Relaxed structures: In3GaTe2Se2

In In3GaTe2Se2, one In atom in 12 (next to 1 In and 3 Se) was replaced by Ge or Pb. All runs used one cell of 32 atoms, in which the atoms and the lattice relaxed.

In3GaTe2Se2 (P3m1), relaxed in PBE+D3(BJ) (GPAW):
{"group": "P3m1", "cell": {"a": 4.112, "c": 16.725}, "sites": [["Ga", "1c", "2/3", "1/3", 0.9293], ["In", "1b", "1/3", "2/3", 0.4062], ["In", "1b", "1/3", "2/3", 0.5721], ["In", "1c", "2/3", "1/3", 0.0857], ["Se", "1a", 0, 0, 0.1593], ["Se", "1c", "2/3", "1/3", 0.3323], ["Te", "1a", 0, 0, 0.8532], ["Te", "1c", "2/3", "1/3", 0.6619]]}

Ge substituting for In (next to 1 In and 3 Se) in In3GaTe2Se2 (P3m1), 1 in 12, spin-polarized, relaxed in PBE+D3(BJ) (GPAW):
{"group": "P3m1", "cell": {"a": 8.227, "c": 16.63}, "sites": [["Ga", "1c", "2/3", "1/3", 0.9293], ["Ga", "3d", 0.1678, 0.3356, 0.9292], ["Ge", "1a", 0, 0, 0.3973], ["In", "1a", 0, 0, 0.5643], ["In", "1c", "2/3", "1/3", 0.0864], ["In", "3d", 0.168, 0.336, 0.0868], ["In", "3d", 0.5006, 0.0012, 0.5734], ["In", "3d", 0.5016, 0.0032, 0.4071], ["Se", "1b", "1/3", "2/3", 0.1635], ["Se", "1c", "2/3", "1/3", 0.3305], ["Se", "3d", 0.1652, 0.3304, 0.334], ["Se", "3d", 0.3328, 0.1664, 0.1599], ["Te", "1b", "1/3", "2/3", 0.8507], ["Te", "1c", "2/3", "1/3", 0.6643], ["Te", "3d", 0.1641, 0.3283, 0.6607], ["Te", "3d", 0.3329, 0.1665, 0.8534]]}

Pb substituting for In (next to 1 In and 3 Se) in In3GaTe2Se2 (P3m1), 1 in 12, spin-polarized, relaxed in PBE+D3(BJ) (GPAW):
{"group": "P3m1", "cell": {"a": 8.268, "c": 16.747}, "sites": [["Ga", "1c", "2/3", "1/3", 0.9295], ["Ga", "3d", 0.1661, 0.3322, 0.929], ["In", "1a", 0, 0, 0.5829], ["In", "1c", "2/3", "1/3", 0.0861], ["In", "3d", 0.0029, 0.5014, 0.5723], ["In", "3d", 0.0035, 0.5017, 0.4061], ["In", "3d", 0.1662, 0.3324, 0.0853], ["Pb", "1a", 0, 0, 0.4022], ["Se", "1b", "1/3", "2/3", 0.1568], ["Se", "1c", "2/3", "1/3", 0.3351], ["Se", "3d", 0.1755, 0.351, 0.3273], ["Se", "3d", 0.3331, 0.1666, 0.1588], ["Te", "1b", "1/3", "2/3", 0.8546], ["Te", "1c", "2/3", "1/3", 0.6592], ["Te", "3d", 0.1707, 0.3413, 0.6657], ["Te", "3d", 0.3341, 0.167, 0.8533]]}
